Hg6SSe5 (P3m1)

Hg6SSe5 was modelled from Cd6SSe5 (P3m1; itself made from CdSe by substitution) by replacing Cd by Hg.

We optimised the atoms and lattice with plane-wave PBE in GPAW, keeping the symmetry. For comparison we relaxed it with the machine-learned potential PET-OMat-S.

Computing times, on virtual CPUs of a shared server
Method | k-points | One run
PBE (GPAW) | 6×6×1 | 2.4 min on 2 CPUs
LAK (VASP) | 6×6×1 | not given
HSE06+D3(BJ) (VASP) | 4×4×1 | not given
PET-OMat-S | n/a | under 1 s on 1 CPU
One run is the wall time to compute the 12-atom cell from scratch, at fixed geometry with those k-points, plus any analysis of its bands, orbitals and charges, which differs between methods.

The formation energy's elemental references include the S8 molecule.

Property | PBE | PET-OMat-S
Formation energy (eV/atom) | −0.228 | −0.178
Volume per atom (Å³) | 30.22 | 30.19
Bulk modulus (GPa) | n/a | 42
Highest TO phonon at Γ (cm⁻¹) | n/a | 229

It has no band gap in PBE. In ABINIT, PBE gives a formation energy of −0.188 eV/atom. The force field Stillinger-Weber disagrees on the highest TO phonon at Γ, giving 334 cm⁻¹. Local-orbital AM05 in the program SIESTA disagrees on the bulk modulus, giving 63 GPa.

At 0 K, local-orbital AM05 in the program SIESTA finds no imaginary vibration at the zone centre.

The crystal is trigonal (P3m1). Its primitive cell in POSCAR format:
Hg6SSe5
1.0
0 2.2008 -3.8119
0 2.2008 3.8119
21.6164 0 0
S Se Hg
1 5 6
Direct
0 0 0.0404
0 0 0.7105
0.3333 0.6667 0.8792
0 0 0.373
0.3333 0.6667 0.5418
0.3333 0.6667 0.2043
0 0 0.8364
0.3333 0.6667 0.6676
0 0 0.4987
0.3333 0.6667 0.3299
0 0 0.1611
0.3333 0.6667 0.0054